Relaxed structures: NiPS

Films of NiPS were cut with (001), (010), (100) or (110) faces. Each has the bulk's composition, and bare surfaces. Indices refer to the conventional cell of the ordered crystal (P21/c). The in-plane lattice was held at the bulk's, and all atoms relaxed.

NiPS (P21/c), relaxed in PBEsol:
{"group": "P2_1/c", "cell": {"a": 5.643, "b": 5.452, "c": 5.624, "beta": 103.47}, "sites": [["Ni", "4e", 0.2468, 0.5035, 0.7499], ["P", "4e", 0.1455, 0.6201, 0.3529], ["S", "4e", 0.3454, 0.117, 0.6591]]}

NiPS (P21/c), relaxed in r2SCAN+rVV10:
{"group": "P2_1/c", "cell": {"a": 5.68, "b": 5.497, "c": 5.675, "beta": 103.86}, "sites": [["Ni", "4e", 0.2448, 0.5055, 0.7484], ["P", "4e", 0.1473, 0.6176, 0.3512], ["S", "4e", 0.3435, 0.1154, 0.6624]]}

The (001) surface of NiPS (P21/c), 10.9 Å film, relaxed in r2SCAN:
24
Lattice="5.6975 0 0 0 5.5115 0 0 0 22.3294" pbc="T T F"
P 1.472 3.424 6.456
S 4.435 4.831 6.535
Ni 5.165 2.769 7.148
Ni 2.257 5.406 7.115
S 2.915 2.072 7.275
P 0.141 0.623 7.448
S 5.236 3.394 9.335
P 2.315 4.835 9.253
Ni 0.226 0.036 9.769
Ni 3.022 2.789 9.847
S 3.695 0.637 10.248
P 0.93 2.113 10.297
P 3.037 3.399 12.032
S 0.272 4.875 12.081
Ni 0.945 2.723 12.482
Ni 3.74 5.475 12.56
S 4.428 2.117 12.994
P 1.652 0.676 13.076
P 3.826 4.888 14.882
S 1.051 3.44 15.054
Ni 1.71 0.105 15.214
Ni 4.5 2.742 15.182
S 5.23 0.68 15.795
P 2.495 2.088 15.873

The (001) surface of NiPS (P21/c), 10.9 Å film, relaxed in PBEsol:
24
Lattice="5.6434 0 0 0 5.4518 0 0 0 22.3294" pbc="T T F"
P 1.466 3.419 6.515
S 4.396 4.787 6.58
Ni 5.117 2.759 7.209
Ni 2.271 5.381 7.161
S 2.917 2.068 7.385
P 0.165 0.644 7.509
P 2.291 4.772 9.268
S 5.191 3.375 9.356
Ni 0.227 0.032 9.807
Ni 3.016 2.744 9.83
S 3.684 0.639 10.279
P 0.941 2.079 10.333
P 2.988 3.373 11.996
S 0.245 4.813 12.05
Ni 0.914 2.708 12.5
Ni 3.702 5.42 12.522
S 4.381 2.076 12.974
P 1.638 0.68 13.062
P 3.764 4.808 14.82
S 1.012 3.384 14.944
Ni 4.456 2.693 15.12
Ni 1.658 0.071 15.169
S 5.176 0.665 15.749
P 2.463 2.033 15.814

The (001) surface of NiPS (P21/c), 10.9 Å film, relaxed in r2SCAN+rVV10:
24
Lattice="5.6799 0 0 0 5.4966 0 0 0 22.3294" pbc="T T F"
P 1.464 3.419 6.469
S 4.414 4.821 6.548
Ni 2.249 5.399 7.131
Ni 5.142 2.765 7.164
S 2.904 2.072 7.314
P 0.138 0.628 7.463
S 5.218 3.389 9.344
P 2.305 4.821 9.259
Ni 0.223 0.036 9.78
Ni 3.013 2.778 9.842
S 3.685 0.636 10.255
P 0.926 2.106 10.306
P 3.028 3.391 12.023
S 0.269 4.86 12.074
Ni 0.942 2.718 12.487
Ni 3.732 5.461 12.55
S 4.417 2.107 12.985
P 1.649 0.676 13.07
P 3.817 4.869 14.866
S 1.05 3.424 15.016
Ni 1.705 0.098 15.198
Ni 4.493 2.732 15.165
S 5.22 0.675 15.782
P 2.49 2.078 15.86

The (010) surface of NiPS (P21/c), 10.9 Å film, relaxed in r2SCAN:
24
Lattice="5.6957 -0.0128 0 -1.3436 5.5368 0 0 0 22.4869" pbc="T T F"
S 3.273 1.92 6.405
P -0.561 4.919 6.468
Ni 3.215 4.144 7.218
Ni 1.093 1.422 7.272
P 4.639 0.802 7.588
S 0.98 3.7 7.594
P 1.888 0.761 9.226
S 3.942 3.561 9.245
Ni 4.012 1.293 9.844
Ni 0.457 4.135 9.912
S 0.565 1.836 10.514
P 2.609 4.65 10.502
S 3.413 1.829 11.973
P -0.238 4.657 11.985
Ni 1.164 1.3 12.643
Ni 3.305 4.129 12.575
S 1.094 3.567 13.242
P 4.736 0.755 13.261
P 1.791 0.808 14.899
S 3.828 3.694 14.893
Ni 3.941 1.416 15.215
Ni 0.367 4.151 15.269
P 2.287 4.913 16.019
S 0.426 1.927 16.082

The (010) surface of NiPS (P21/c), 10.9 Å film, relaxed in PBEsol:
24
Lattice="5.6238 0.0001 0 -1.3142 5.4882 0 0 0 22.4869" pbc="T T F"
S 3.208 1.935 6.45
P -0.546 4.884 6.508
Ni 1.096 1.428 7.306
Ni 3.175 4.106 7.268
P 4.588 0.806 7.641
S 0.987 3.665 7.652
P 1.883 0.744 9.232
S 3.919 3.526 9.254
Ni 3.977 1.3 9.868
Ni 0.453 4.085 9.918
S 0.544 1.829 10.529
P 2.575 4.622 10.523
S 3.356 1.829 11.958
P -0.237 4.622 11.964
Ni 1.165 1.3 12.619
Ni 3.265 4.085 12.569
S 1.107 3.526 13.233
P 4.695 0.744 13.255
P 1.776 0.806 14.845
S 3.799 3.665 14.835
Ni 3.908 1.428 15.181
Ni 0.363 4.106 15.219
S 0.396 1.935 16.037
P 2.266 4.884 15.979

The (010) surface of NiPS (P21/c), 10.9 Å film, relaxed in r2SCAN+rVV10:
24
Lattice="5.6754 -0.0176 0 -1.3435 5.5188 0 0 0 22.4869" pbc="T T F"
S 3.258 1.912 6.411
P -0.561 4.901 6.469
Ni 3.198 4.124 7.227
Ni 1.092 1.419 7.279
P 4.624 0.795 7.599
S 0.973 3.686 7.606
P 1.881 0.758 9.227
S 3.926 3.543 9.247
Ni 3.998 1.288 9.848
Ni 0.449 4.118 9.913
S 0.559 1.831 10.517
P 2.594 4.632 10.505
S 3.396 1.822 11.97
P -0.244 4.641 11.982
Ni 1.161 1.297 12.638
Ni 3.287 4.109 12.574
S 1.088 3.552 13.24
P 4.719 0.749 13.26
P 1.786 0.804 14.888
S 3.811 3.678 14.881
Ni 3.929 1.41 15.208
Ni 0.361 4.133 15.26
P 2.277 4.892 16.018
S 0.421 1.921 16.076

The (100) surface of NiPS (P21/c), 11.0 Å film, relaxed in r2SCAN:
24
Lattice="5.5115 0 0 0 5.6957 0 0 0 22.2795" pbc="T T F"
S 2.098 1.542 6.487
S 0.658 4.389 6.487
Ni 0.026 2.255 7.13
Ni 2.73 5.103 7.13
P 4.862 0.097 7.432
P 3.406 2.945 7.432
P 0.664 2.339 9.238
P 2.092 5.187 9.238
Ni 0.017 0.21 9.717
Ni 2.739 3.057 9.717
S 3.381 0.848 10.249
S 4.886 3.696 10.249
S 0.625 0.298 12.03
S 2.13 3.145 12.03
Ni 2.772 0.936 12.563
Ni 5.495 3.784 12.563
P 4.847 1.655 13.041
P 3.42 4.502 13.041
P 2.106 1.048 14.848
P 0.65 3.896 14.848
Ni 5.486 1.738 15.149
Ni 2.782 4.586 15.149
S 3.414 2.452 15.792
S 4.853 5.299 15.792

The (100) surface of NiPS (P21/c), 11.0 Å film, relaxed in PBEsol:
24
Lattice="5.4518 0 0 0 5.6238 0 0 0 22.2795" pbc="T T F"
S 2.061 1.514 6.525
S 0.665 4.325 6.525
Ni 0.033 2.242 7.16
Ni 2.692 5.053 7.16
P 4.796 0.114 7.478
P 3.382 2.926 7.478
P 0.671 2.311 9.252
P 2.055 5.123 9.252
Ni 0.007 0.215 9.743
Ni 2.719 3.027 9.743
S 3.361 0.869 10.274
S 4.817 3.681 10.274
S 0.635 0.262 12.006
S 2.091 3.074 12.006
Ni 2.733 0.916 12.537
Ni 5.445 3.728 12.537
P 4.781 1.632 13.028
P 3.397 4.444 13.028
P 2.07 1.017 14.801
P 0.656 3.829 14.801
Ni 5.418 1.701 15.119
Ni 2.759 4.513 15.119
S 3.391 2.429 15.754
S 4.787 5.241 15.754

The (100) surface of NiPS (P21/c), 11.0 Å film, relaxed in r2SCAN+rVV10:
24
Lattice="5.4966 0 0 0 5.6754 0 0 0 22.2795" pbc="T T F"
S 2.09 1.527 6.494
S 0.658 4.365 6.494
Ni 0.027 2.242 7.139
Ni 2.721 5.079 7.139
P 4.846 0.092 7.443
P 3.399 2.93 7.443
P 0.665 2.326 9.243
P 2.084 5.164 9.243
Ni 0.016 0.205 9.724
Ni 2.733 3.042 9.724
S 3.375 0.845 10.255
S 4.87 3.683 10.255
S 0.627 0.296 12.024
S 2.121 3.134 12.024
Ni 2.764 0.937 12.555
Ni 5.481 3.774 12.555
P 4.832 1.653 13.036
P 3.413 4.491 13.036
P 2.098 1.049 14.837
P 0.65 3.887 14.837
Ni 5.47 1.737 15.14
Ni 2.775 4.575 15.14
S 3.407 2.452 15.785
S 4.838 5.289 15.785

The (110) surface of NiPS (P21/c), 7.7 Å film, relaxed in r2SCAN:
24
Lattice="5.6957 -0.0091 0 -1.3436 7.8124 0 0 0 20.4444" pbc="T T F"
S 3.077 4.558 6.519
S 5.224 0.163 7.145
P 3.759 1.633 7.429
Ni 1.109 4.738 7.501
Ni 1.668 0.927 7.636
P 4.563 4.836 7.96
P 0.9 2.793 8.363
Ni 4.515 2.866 9.215
P 1.849 5.91 9.188
Ni 3.948 6.725 9.211
S 0.484 7.52 9.401
S 2.304 2.999 10.042
S 4.716 0.816 10.402
S -0.503 4.117 11.043
Ni 2.506 0.95 11.23
Ni 1.729 4.903 11.233
P 3.828 5.718 11.256
P 0.425 1.032 12.081
P 1.114 6.792 12.484
Ni -0.343 2.898 12.808
Ni -1.128 6.899 12.944
P 3.262 2.182 13.016
S 1.797 3.653 13.299
S 2.6 7.07 13.926

The (110) surface of NiPS (P21/c), 7.7 Å film, relaxed in PBEsol:
24
Lattice="5.6238 0 0 -1.3142 7.7358 0 0 0 20.4444" pbc="T T F"
S 3.066 4.457 6.551
S 5.157 0.154 7.165
P 3.686 1.657 7.468
Ni 1.129 4.69 7.51
Ni 1.621 0.904 7.637
P 4.554 4.806 8.005
P 0.863 2.756 8.364
P 1.861 5.835 9.191
Ni 3.929 6.686 9.211
Ni 4.447 2.845 9.253
S 0.487 7.46 9.408
S 2.287 2.974 10.059
S 4.651 0.816 10.386
S -0.487 4.066 11.036
Ni 2.492 0.945 11.192
Ni 1.695 4.84 11.233
P 3.763 5.691 11.253
P 0.451 1.035 12.08
P 1.07 6.72 12.439
Ni -0.306 2.887 12.807
Ni -1.129 6.836 12.934
P 3.252 2.133 12.976
S 1.781 3.636 13.279
S 2.558 7.07 13.893

The (110) surface of NiPS (P21/c), 7.7 Å film, relaxed in r2SCAN+rVV10:
24
Lattice="5.6754 -0.0125 0 -1.3435 7.7891 0 0 0 20.4444" pbc="T T F"
S 3.064 4.537 6.523
S 5.203 0.147 7.151
P 3.741 1.626 7.43
Ni 1.102 4.725 7.503
Ni 1.657 0.915 7.636
P 4.547 4.82 7.969
P 0.891 2.779 8.361
Ni 4.494 2.852 9.219
P 1.839 5.89 9.189
Ni 3.932 6.705 9.215
S 0.476 7.5 9.407
S 2.295 2.987 10.043
S 4.698 0.812 10.401
S -0.502 4.101 11.038
Ni 2.499 0.947 11.225
Ni 1.718 4.884 11.23
P 3.811 5.699 11.255
P 0.427 1.033 12.083
P 1.103 6.768 12.476
Ni -0.339 2.897 12.809
Ni -1.127 6.876 12.941
P 3.252 2.174 13.014
S 1.79 3.653 13.294
S 2.586 7.051 13.921
